Relaxed structures: NiFe

A uniaxial stress strained NiFe along [100]. Positive strain is tensile. Indices refer to the conventional cell of the ordered crystal (P4/mmm). On the cubic axes of the simpler crystal in which Fe and Ni aren't told apart, [100] is of the type <110>. The atoms and the rest of the lattice relaxed, so that the only stress is the imposed one.

NiFe (P4/mmm), spin-polarized, relaxed in optB88-vdW (SIESTA):
{"group": "P4/mmm", "cell": {"a": 2.498, "c": 3.581}, "sites": [["Fe", "1a", 0, 0, 0], ["Ni", "1d", 0.5, 0.5, 0.5]]}

NiFe (P4/mmm), +0.5% uniaxial strain along [100], spin-polarized, relaxed in PBEsol (VASP):
{"group": "Pmmm", "cell": {"a": 2.468, "b": 2.479, "c": 3.524}, "sites": [["Fe", "1a", 0, 0, 0], ["Ni", "1h", 0.5, 0.5, 0.5]]}

NiFe (P4/mmm), +0.5% uniaxial strain along [100], spin-polarized, relaxed in LDA (our DFT code):
{"group": "Pmmm", "cell": {"a": 2.427, "b": 2.438, "c": 3.499}, "sites": [["Fe", "1a", 0, 0, 0], ["Ni", "1h", 0.5, 0.5, 0.5]]}

NiFe (P4/mmm), +0.5% uniaxial strain along [100], spin-polarized, relaxed in optB88-vdW (SIESTA):
{"group": "Pmmm", "cell": {"a": 2.502, "b": 2.511, "c": 3.567}, "sites": [["Fe", "1a", 0, 0, 0], ["Ni", "1h", 0.5, 0.5, 0.5]]}

NiFe (P4/mmm), +1% uniaxial strain along [100], spin-polarized, relaxed in PBEsol (VASP):
{"group": "Pmmm", "cell": {"a": 2.469, "b": 2.492, "c": 3.515}, "sites": [["Fe", "1a", 0, 0, 0], ["Ni", "1h", 0.5, 0.5, 0.5]]}

NiFe (P4/mmm), +1% uniaxial strain along [100], spin-polarized, relaxed in LDA (our DFT code):
{"group": "Pmmm", "cell": {"a": 2.428, "b": 2.45, "c": 3.489}, "sites": [["Fe", "1a", 0, 0, 0], ["Ni", "1h", 0.5, 0.5, 0.5]]}

NiFe (P4/mmm), +1% uniaxial strain along [100], spin-polarized, relaxed in optB88-vdW (SIESTA):
{"group": "Pmmm", "cell": {"a": 2.505, "b": 2.524, "c": 3.557}, "sites": [["Fe", "1a", 0, 0, 0], ["Ni", "1h", 0.5, 0.5, 0.5]]}

NiFe (P4/mmm), +1.5% uniaxial strain along [100], spin-polarized, relaxed in PBEsol (VASP):
{"group": "Pmmm", "cell": {"a": 2.47, "b": 2.504, "c": 3.506}, "sites": [["Fe", "1a", 0, 0, 0], ["Ni", "1h", 0.5, 0.5, 0.5]]}

NiFe (P4/mmm), +1.5% uniaxial strain along [100], spin-polarized, relaxed in LDA (our DFT code):
{"group": "Pmmm", "cell": {"a": 2.429, "b": 2.462, "c": 3.48}, "sites": [["Fe", "1a", 0, 0, 0], ["Ni", "1h", 0.5, 0.5, 0.5]]}

NiFe (P4/mmm), +1.5% uniaxial strain along [100], spin-polarized, relaxed in optB88-vdW (SIESTA):
{"group": "Pmmm", "cell": {"a": 2.504, "b": 2.536, "c": 3.549}, "sites": [["Fe", "1a", 0, 0, 0], ["Ni", "1h", 0.5, 0.5, 0.5]]}

NiFe (P4/mmm), +1.5% uniaxial strain along [100], other dimensions held, spin-polarized, relaxed in PBEsol (VASP):
{"group": "Pmmm", "cell": {"a": 2.467, "b": 2.504, "c": 3.533}, "sites": [["Fe", "1a", 0, 0, 0], ["Ni", "1h", 0.5, 0.5, 0.5]]}

NiFe (P4/mmm), +1.5% uniaxial strain along [100], other dimensions held, spin-polarized, relaxed in LDA (our DFT code):
{"group": "Pmmm", "cell": {"a": 2.426, "b": 2.462, "c": 3.508}, "sites": [["Fe", "1a", 0, 0, 0], ["Ni", "1h", 0.5, 0.5, 0.5]]}

NiFe (P4/mmm), +1.5% uniaxial strain along [100], other dimensions held, spin-polarized, relaxed in optB88-vdW (SIESTA):
{"group": "Pmmm", "cell": {"a": 2.499, "b": 2.536, "c": 3.58}, "sites": [["Fe", "1a", 0, 0, 0], ["Ni", "1h", 0.5, 0.5, 0.5]]}
